Relaxed structures: Li2CrF6

One point defect at a time was put into Li2CrF6: Li vacancy; F vacancy (site 1 of 2); Cr vacancy. The perfect cell has 36 atoms. Its lattice was held, and the atoms relaxed.

Li2CrF6 (P42/mnm), spin-polarized, relaxed in PBEsol:
{"group": "P4_2/mnm", "cell": {"a": 4.582, "c": 8.843}, "sites": [["Cr", "2a", 0, 0, 0], ["F", "4f", 0.22, 0.78, 0.5], ["F", "8j", 0.1927, 0.8073, 0.1518], ["Li", "4e", 0, 0, 0.3347]]}

A neutral Li vacancy in Li2CrF6 (P42/mnm), 36-atom cell, spin-polarized, relaxed in PBEsol:
35
Lattice="-4.5815 4.5816 0.0196 -4.5815 -4.5816 0.0196 0.0377 0 8.843" pbc="T T T"
F -3.296 -1.285 0.024
Cr 0 0 0.022
F -5.867 1.285 0.035
F -1.242 1.242 0.067
F -3.339 3.339 0.076
F -3.696 0.88 1.343
F -3.692 -3.698 1.382
F -5.455 -0.88 1.351
F -0.878 -0.884 1.37
Li -2.285 2.291 1.371
Li -2.284 -2.291 1.479
Li -4.569 0 2.991
Li 0.013 0 2.971
F -3.157 -1.411 3.095
F -5.98 1.411 3.107
F -1.41 1.424 3.079
F -3.145 3.158 3.087
F -3.552 -3.571 4.434
Cr -2.272 -2.291 4.435
F -5.559 -0.997 4.44
F -0.992 -1.011 4.423
F -3.566 0.997 4.432
Cr -2.272 2.291 4.44
F -1.354 1.378 5.638
F -3.179 3.203 5.645
F -3.145 -1.412 5.785
F -5.969 1.412 5.797
Li -4.556 0 5.891
Li 0.025 0 5.912
Li -2.259 -2.291 7.404
F -3.672 -3.705 7.539
F -0.845 -0.877 7.527
F -5.418 -0.869 7.57
F -3.681 0.869 7.562
Cr -4.544 0 8.841

A neutral F vacancy (site 1 of 2) in Li2CrF6 (P42/mnm), 36-atom cell, spin-polarized, relaxed in PBEsol:
35
Lattice="-4.5815 4.5816 0.0196 -4.5815 -4.5816 0.0196 0.0377 0 8.843" pbc="T T T"
F -3.249 -1.227 0.019
F -5.809 1.332 0.029
Cr -4.612 -0.031 0.183
F -3.693 -3.699 1.32
F -0.874 -0.88 1.323
F -5.504 -0.928 1.445
Li -2.278 -2.285 1.473
F -3.716 0.859 1.487
Li -2.332 2.243 1.484
Li 0.007 -0.005 2.946
F -3.169 -1.414 3.092
Li -4.578 -0.009 3.06
F -5.982 1.399 3.104
F -1.436 1.363 3.09
F -3.205 3.133 3.097
F -3.563 -3.582 4.441
Cr -2.276 -2.294 4.435
F -5.595 -1.032 4.407
F -0.991 -1.01 4.43
Cr -2.308 2.254 4.439
F -3.598 0.965 4.496
Li -4.664 -0.107 5.724
F -3.158 -1.399 5.788
F -5.956 1.399 5.8
F -1.398 1.415 5.816
F -3.142 3.159 5.823
Li 0.021 -0.004 5.866
Li -2.259 -2.291 7.386
Li -6.589 -2.039 7.375
F -5.255 -0.705 7.45
F -3.657 -3.689 7.493
F -0.856 -0.887 7.456
Cr 0.032 -0.006 8.805
F -1.301 1.293 8.777
F -3.251 3.243 8.786

A neutral Cr vacancy in Li2CrF6 (P42/mnm), 36-atom cell, spin-polarized, relaxed in PBEsol (doubtful: the cell, or its vacuum, may be too small for this result):
{"group": "Pmmm", "cell": {"a": 6.479, "b": 6.479, "c": 8.843}, "sites": [["Cr", "1a", 0, 0, 0], ["Cr", "1f", 0.5, 0.5, 0], ["Cr", "1g", 0, 0.5, 0.5], ["F", "2i", 0.2693, 0, 0], ["F", "2k", 0.2202, 0.5, 0], ["F", "2n", 0, 0.2314, 0.5], ["F", "2p", 0.5, 0.343, 0.5], ["F", "4u", 0, 0.1938, 0.1435], ["F", "4v", 0.5, 0.3091, 0.1464], ["F", "4w", 0.2682, 0, 0.3231], ["F", "4x", 0.1838, 0.5, 0.3461], ["Li", "2q", 0, 0, 0.3415], ["Li", "2r", 0, 0.5, 0.1662], ["Li", "2s", 0.5, 0, 0.2236], ["Li", "2t", 0.5, 0.5, 0.3304]]}
